Relaxed structures: SnS2

One point defect at a time was put into SnS2: Sn vacancy; S-on-Sn antisite. The perfect cell has 48 atoms. Its lattice was held, and the atoms relaxed.

A neutral Sn vacancy in SnS2 (Fd-3m), 48-atom cell, spin-polarized, relaxed in PBE:
47
Lattice="7.4607 7.4607 0 7.4607 -7.4607 0 0 0 -10.551" pbc="T T T"
S 7.462 1.86 -9.686
Sn 5.729 3.602 -9.361
Sn 9.196 3.602 -9.361
S 3.759 1.905 -9.259
S 11.166 1.905 -9.259
S 7.462 5.592 -9.286
S 7.462 -5.508 -9.152
Sn 5.566 -3.705 -9.204
Sn 9.359 -3.705 -9.204
S 3.609 -2 -9.223
S 11.316 -2 -9.223
S 7.462 -1.898 -9.162
S 6.403 3.476 -6.693
S 8.522 3.476 -6.693
Sn 7.462 5.868 -6.72
Sn 7.462 -5.481 -6.566
S 5.626 -3.673 -6.603
S 9.299 -3.673 -6.603
Sn 7.462 -1.79 -6.56
S 1.868 0.113 -6.589
S 13.057 0.113 -6.589
S 5.746 0.092 -6.458
S 9.178 0.092 -6.458
S 7.462 5.709 -4.117
S 7.462 -5.612 -3.986
Sn 1.88 0.032 -3.956
Sn 13.045 0.032 -3.956
S 7.462 -1.898 -3.949
S 3.71 -1.813 -3.937
S 11.215 -1.813 -3.937
Sn 5.616 -0.061 -3.915
Sn 9.309 -0.061 -3.915
S 7.462 1.705 -3.887
S 3.75 1.808 -3.907
S 11.175 1.808 -3.907
S 1.883 0.011 -1.358
S 13.042 0.011 -1.358
S 5.535 3.737 -1.392
S 9.389 3.737 -1.392
S 5.545 -3.719 -1.251
S 9.38 -3.719 -1.251
Sn 3.692 -1.875 -1.311
Sn 11.233 -1.875 -1.311
S 5.5 -0.041 -1.301
S 9.425 -0.041 -1.301
Sn 3.709 1.861 -1.317
Sn 11.216 1.861 -1.317

A neutral S-on-Sn antisite in SnS2 (Fd-3m), 48-atom cell, relaxed in PBE:
{"group": "R-3m", "cell": {"a": 14.921, "c": 18.275}, "sites": [["S", "3b", 0, 0, 0.5], ["S", "6c", 0, 0, 0.2574], ["S", "18h", 0.0018, 0.5009, 0.7477], ["S", "18h", 0.0788, 0.1576, 0.4221], ["S", "18h", 0.0855, 0.171, 0.9176], ["S", "36i", 0.0046, 0.2515, 0.7474], ["Sn", "9d", 0, 0.5, 0.5], ["Sn", "18f", 0, 0.2499, 0], ["Sn", "18h", 0.0833, 0.1666, 0.6626]]}
